Relaxed structures: TaRu

Biaxial strain was applied to TaRu in the (001) plane. Positive strain is tensile. The atoms and the rest of the lattice relaxed, so that the only stress is the imposed one.

TaRu (P4/mmm), unstable to distortion according to a learned potential, relaxed in PBE (ABINIT):
{"group": "P4/mmm", "cell": {"a": 3.059, "c": 3.418}, "sites": [["Ru", "1a", 0, 0, 0], ["Ta", "1d", 0.5, 0.5, 0.5]]}

TaRu (P4/mmm), -2% biaxial strain in the (001) plane, relaxed in PBE (ABINIT):
{"group": "P4/mmm", "cell": {"a": 2.998, "c": 3.505}, "sites": [["Ru", "1a", 0, 0, 0], ["Ta", "1d", 0.5, 0.5, 0.5]]}

TaRu (P4/mmm), -2% biaxial strain in the (001) plane, relaxed in LDA (Quantum ESPRESSO):
{"group": "P4/mmm", "cell": {"a": 2.948, "c": 3.447}, "sites": [["Ru", "1a", 0, 0, 0], ["Ta", "1d", 0.5, 0.5, 0.5]]}

TaRu (P4/mmm), -1% biaxial strain in the (001) plane, relaxed in PBE (ABINIT):
{"group": "P4/mmm", "cell": {"a": 3.029, "c": 3.464}, "sites": [["Ru", "1a", 0, 0, 0], ["Ta", "1d", 0.5, 0.5, 0.5]]}

TaRu (P4/mmm), -1% biaxial strain in the (001) plane, relaxed in LDA (Quantum ESPRESSO):
{"group": "P4/mmm", "cell": {"a": 2.978, "c": 3.4}, "sites": [["Ru", "1a", 0, 0, 0], ["Ta", "1d", 0.5, 0.5, 0.5]]}

TaRu (P4/mmm), +1% biaxial strain in the (001) plane, relaxed in PBE (ABINIT):
{"group": "P4/mmm", "cell": {"a": 3.09, "c": 3.38}, "sites": [["Ru", "1a", 0, 0, 0], ["Ta", "1d", 0.5, 0.5, 0.5]]}

TaRu (P4/mmm), +1% biaxial strain in the (001) plane, relaxed in LDA (Quantum ESPRESSO):
{"group": "P4/mmm", "cell": {"a": 3.038, "c": 3.316}, "sites": [["Ru", "1a", 0, 0, 0], ["Ta", "1d", 0.5, 0.5, 0.5]]}

TaRu (P4/mmm), +2% biaxial strain in the (001) plane, relaxed in PBE (ABINIT):
{"group": "P4/mmm", "cell": {"a": 3.121, "c": 3.335}, "sites": [["Ru", "1a", 0, 0, 0], ["Ta", "1d", 0.5, 0.5, 0.5]]}

TaRu (P4/mmm), +2% biaxial strain in the (001) plane, relaxed in LDA (Quantum ESPRESSO):
{"group": "P4/mmm", "cell": {"a": 3.068, "c": 3.269}, "sites": [["Ru", "1a", 0, 0, 0], ["Ta", "1d", 0.5, 0.5, 0.5]]}

TaRu (P4/mmm), +2% biaxial strain in the (001) plane, other dimensions held, relaxed in PBE (ABINIT):
{"group": "P4/mmm", "cell": {"a": 3.121, "c": 3.418}, "sites": [["Ru", "1a", 0, 0, 0], ["Ta", "1d", 0.5, 0.5, 0.5]]}

TaRu (P4/mmm), +2% biaxial strain in the (001) plane, other dimensions held, relaxed in LDA (Quantum ESPRESSO):
{"group": "P4/mmm", "cell": {"a": 3.068, "c": 3.355}, "sites": [["Ru", "1a", 0, 0, 0], ["Ta", "1d", 0.5, 0.5, 0.5]]}
